Relaxed structures: Ni2PdIn3

Hydrostatic pressure was applied to Ni2PdIn3. The atoms and the lattice relaxed at each pressure.

Ni2PdIn3 (Cmmm), at 3 GPa, relaxed in r2SCAN (VASP):
{"group": "Cmmm", "cell": {"a": 5.374, "b": 9.137, "c": 4.341}, "sites": [["In", "2a", 0, 0, 0], ["In", "4j", 0, 0.319, 0.5], ["Ni", "4e", 0.25, 0.25, 0], ["Pd", "2b", 0, 0.5, 0]]}

Ni2PdIn3 (Cmmm), at 3 GPa, relaxed in PBEsol (VASP):
{"group": "Cmmm", "cell": {"a": 5.342, "b": 9.071, "c": 4.317}, "sites": [["In", "2a", 0, 0, 0], ["In", "4j", 0, 0.3195, 0.5], ["Ni", "4e", 0.25, 0.25, 0], ["Pd", "2b", 0, 0.5, 0]]}

Ni2PdIn3 (Cmmm), at 6 GPa, relaxed in r2SCAN (VASP):
{"group": "Cmmm", "cell": {"a": 5.339, "b": 9.066, "c": 4.307}, "sites": [["In", "2a", 0, 0, 0], ["In", "4j", 0, 0.3187, 0.5], ["Ni", "4e", 0.25, 0.25, 0], ["Pd", "2b", 0, 0.5, 0]]}

Ni2PdIn3 (Cmmm), at 6 GPa, relaxed in PBEsol (VASP):
{"group": "Cmmm", "cell": {"a": 5.308, "b": 9.003, "c": 4.284}, "sites": [["In", "2a", 0, 0, 0], ["In", "4j", 0, 0.3193, 0.5], ["Ni", "4e", 0.25, 0.25, 0], ["Pd", "2b", 0, 0.5, 0]]}

Ni2PdIn3 (Cmmm), at 12 GPa, relaxed in r2SCAN (VASP):
{"group": "Cmmm", "cell": {"a": 5.281, "b": 8.944, "c": 4.249}, "sites": [["In", "2a", 0, 0, 0], ["In", "4j", 0, 0.3182, 0.5], ["Ni", "4e", 0.25, 0.25, 0], ["Pd", "2b", 0, 0.5, 0]]}

Ni2PdIn3 (Cmmm), at 12 GPa, relaxed in PBEsol (VASP):
{"group": "Cmmm", "cell": {"a": 5.251, "b": 8.885, "c": 4.227}, "sites": [["In", "2a", 0, 0, 0], ["In", "4j", 0, 0.3187, 0.5], ["Ni", "4e", 0.25, 0.25, 0], ["Pd", "2b", 0, 0.5, 0]]}
